Relaxed structures: MgSe

In MgSe, every Mg atom was replaced by Ca, Zn or Cd. Each began in the structure of MgSe, and the atoms and the lattice relaxed within its symmetry.

MgSe (P63/mmc), relaxed in LDA (GPAW):
{"group": "P6_3/mmc", "cell": {"a": 3.789, "c": 6.318}, "sites": [["Mg", "2a", 0, 0, 0], ["Se", "2c", "1/3", "2/3", 0.25]]}

MgSe (P63/mmc), relaxed in r2SCAN+SOC (our DFT code):
{"group": "P6_3/mmc", "cell": {"a": 3.846, "c": 6.416}, "sites": [["Mg", "2a", 0, 0, 0], ["Se", "2c", "1/3", "2/3", 0.25]]}

MgSe (P63/mmc), relaxed in WC (SIESTA):
{"group": "P6_3/mmc", "cell": {"a": 3.856, "c": 6.45}, "sites": [["Mg", "2a", 0, 0, 0], ["Se", "2c", "1/3", "2/3", 0.25]]}

CaSe (P63/mmc), relaxed in r2SCAN (our DFT code):
{"group": "P6_3/mmc", "cell": {"a": 4.13, "c": 7.165}, "sites": [["Ca", "2a", 0, 0, 0], ["Se", "2c", "1/3", "2/3", 0.25]]}

CaSe (P63/mmc), relaxed in LDA (GPAW):
{"group": "P6_3/mmc", "cell": {"a": 4.037, "c": 7.022}, "sites": [["Ca", "2a", 0, 0, 0], ["Se", "2c", "1/3", "2/3", 0.25]]}

CaSe (P63/mmc), relaxed in r2SCAN+SOC (our DFT code):
{"group": "P6_3/mmc", "cell": {"a": 4.13, "c": 7.165}, "sites": [["Ca", "2a", 0, 0, 0], ["Se", "2c", "1/3", "2/3", 0.25]]}

CaSe (P63/mmc), relaxed in WC (SIESTA):
{"group": "P6_3/mmc", "cell": {"a": 4.081, "c": 7.123}, "sites": [["Ca", "2a", 0, 0, 0], ["Se", "2c", "1/3", "2/3", 0.25]]}

ZnSe (P63/mmc), unstable to distortion according to a learned potential, relaxed in r2SCAN+SOC (our DFT code):
{"group": "P6_3/mmc", "cell": {"a": 3.78, "c": 6.129}, "sites": [["Se", "2c", "1/3", "2/3", 0.25], ["Zn", "2a", 0, 0, 0]]}

ZnSe (P63/mmc), unstable to distortion according to a learned potential, relaxed in WC (SIESTA):
{"group": "P6_3/mmc", "cell": {"a": 3.766, "c": 5.971}, "sites": [["Se", "2c", "1/3", "2/3", 0.25], ["Zn", "2a", 0, 0, 0]]}

CdSe (P63/mmc), relaxed in LDA (GPAW):
{"group": "P6_3/mmc", "cell": {"a": 3.939, "c": 6.489}, "sites": [["Cd", "2a", 0, 0, 0], ["Se", "2c", "1/3", "2/3", 0.25]]}

CdSe (P63/mmc), relaxed in WC (SIESTA):
{"group": "P6_3/mmc", "cell": {"a": 3.998, "c": 6.503}, "sites": [["Cd", "2a", 0, 0, 0], ["Se", "2c", "1/3", "2/3", 0.25]]}
